Orthorhombic CBr2Te4 from first principles

CBr2Te4 was derived from CBr2Se4 (Pna21) by replacing Se by Te.

The geometry is from r2SCAN+rVV10 (our DFT code, 500 eV cutoff) under symmetry constraints. Single-point runs followed with the hybrid HSE06 (our DFT code). Values from rVV10 (our DFT code) follow a separate relaxation.

Computing times, on virtual CPUs of a shared AMD EPYC server
Method | k-points | One run
r2SCAN+rVV10 (our DFT code) | 1×4×2 | 81 s on 4 CPUs
r2SCAN+rVV10 (VASP) | 1×4×2 | not given
rVV10 (our DFT code) | 1×4×2 | 1.7 min on 2 CPUs
rMS-RPBEl (VASP) | 1×4×2 | not given
r2SCAN (VASP) | 1×4×2 | not given
r2SCAN0 (our DFT code) | 1×3×1 | 80 s on 4 CPUs
HSE06 (our DFT code) | 1×4×2 | 2.7 min on 4 CPUs
One run is the wall time to compute the 28-atom cell from scratch, at fixed geometry with those k-points, plus any analysis of its bands, orbitals and charges, which differs between methods. Semilocal runs correct the energies, forces and stresses of HSE06 (our DFT code) for a coarse k-mesh, and a single run's time leaves them out.

Spin-orbit coupling is left out of the properties listed below, though the crystal holds Te. The formation energy's elemental references include the Br2 molecule and diamond-cubic C. The HSE06 k-mesh is coarse, which can put its gap about 0.05 eV off.

Property | Method and value
Band gap (eV) | r2SCAN+rVV10 gives 0.99, HSE06 gives 1.40, rVV10 gives 0.51
Formation energy (eV/atom) | r2SCAN+rVV10 gives 0.091, rVV10 gives 0.098
Volume per atom (Å³) | r2SCAN+rVV10 gives 32.35, rVV10 gives 32.57
Harmonic-mean electron mass (m_e) | HSE06 gives 0.582, rVV10 gives 0.386

In r2SCAN+rVV10 the gap is indirect; the valence edge is mainly Te p; the conduction edge is mainly Te p. r2SCAN0 typically makes a semiconductor's gap 0.7 eV too wide. The hybrid r2SCAN0 in our DFT code disagrees on the band gap, giving 2.13 eV.

At 0 K, rVV10 finds no imaginary vibration at the zone centre. In r2SCAN+rVV10 it is unstable against its elements.

data_CBr2Te4
_symmetry_space_group_name_H-M 'Pna21'
_symmetry_Int_Tables_number 33
_cell_length_a 22.144
_cell_length_b 4.348
_cell_length_c 9.407
_cell_angle_alpha 90
_cell_angle_beta 90
_cell_angle_gamma 90
loop_
_atom_site_label
_atom_site_fract_x
_atom_site_fract_y
_atom_site_fract_z
C1 0.1168 0.426 0.7435
Te1 0.2995 0.1326 0.2471
Te2 0.1845 0.6479 0.0378
Te3 0.0788 0.3783 0.9402
Te4 0.0749 0.2791 0.5605
Br1 0.019 0.8922 0.2339
Br2 0.1727 0.4969 0.4194